Crystal record: YZrTaO6 (P42nm)

This crystal was built from ScZrTaO6 (P42nm) by replacing Sc by Y.

Method
Our DFT code relaxed the cell in r2SCAN, with our DFT code's soft PAW datasets, plane waves to 500 eV, Gaussian smearing of 0.02 eV. That geometry also served for the hybrid HSE06 (our DFT code). A copy was also relaxed with PBEsol (our DFT code).

Computing times, on virtual CPUs of a shared Intel Xeon server
Method | k-points | One run
r2SCAN (our DFT code) | 5×5×3 | 96 s on 1 CPU
PBEsol (our DFT code) | 5×5×3 | 82 s on 1 CPU
r2SCAN+rVV10 (our DFT code) | 5×5×3 | 55 s on 1 CPU
ωB97X (VASP) | 3×3×1 | not given
HSE06 (our DFT code) | 3×3×1 | 58 s on 1 CPU
HSE06+BSE (VASP) | 5×5×3 | not given
One run is the wall time to compute the 18-atom cell from scratch, at fixed geometry with those k-points, plus any analysis of its bands, orbitals and charges, which differs between methods. The time of a method with +BSE in its name includes its semilocal bands and screening, but not the run whose gap it borrows.

A static permittivity above about 25 can be sensitive to the pseudopotential for Ta. Programs then differ by 10 to 40%, and two that agree can share an error.

Structure
The crystal is tetragonal (P42nm). Its primitive cell in extended XYZ format, in Å:
18
Lattice="-4.8973 0 0 0 -4.8973 0 0 0 9.7922" pbc="T T T"
O -0.885 -0.885 4.977
O -1.564 -3.333 0.081
O -4.013 -4.013 4.977
O -3.333 -1.564 0.081
O -0.966 -0.966 7.984
O -1.483 -3.414 3.088
O -3.932 -3.932 7.984
O -3.414 -1.483 3.088
O -1.034 -1.034 1.75
O -1.415 -3.482 6.646
O -3.864 -3.864 1.75
O -3.482 -1.415 6.646
Y 0 0 0.006
Y -2.449 -2.449 4.902
Zr 0 0 3.271
Zr -2.449 -2.449 8.167
Ta 0 0 6.539
Ta -2.449 -2.449 1.643

Properties
Method | Band gap (eV) | Formation energy (eV/atom) | Volume per atom (Å³) | Mean static permittivity
r2SCAN | 3.83 | −3.543 | 13.05 | 32.9
HSE06 | 4.90 | n/a | n/a | n/a
PBEsol | 3.33 | −3.317 | 12.92 | 35.0

In r2SCAN the gap is indirect; the valence edge is mainly O p; the conduction edge is mainly Ta d and Zr d. ωB97X typically makes a semiconductor's gap 4.2 eV too wide. The hybrid ωB97X in the program VASP disagrees on the band gap, giving 10.20 eV. Excitons were added by the Bethe-Salpeter equation (HSE06+BSE, in VASP), on PBEsol bands moved rigidly to the gap of HSE06. In tests, such excitons' binding energies lay up to 35% above those of published calculations. The ions are held still. In a polar crystal their screening weakens the real binding, at times severalfold if it is well under 1 eV. The equation's k-mesh and limited bands can put its refractive index 5% off, or 10% near the absorption edge. HSE06's gap is often 1 to 3 eV too narrow in a wide-gap crystal, and about 1 eV in a thin film, which puts the excitons too low by as much, and an index up to 15% too high. In HSE06+BSE, the lowest direct exciton's binding energy is 0.54 eV and the mean refractive index at 589 nm is 2.23. The binding energy counts from the smallest direct gap, and that exciton is dark or weak.

Stability
At 0 K, r2SCAN finds no imaginary vibration at the zone centre.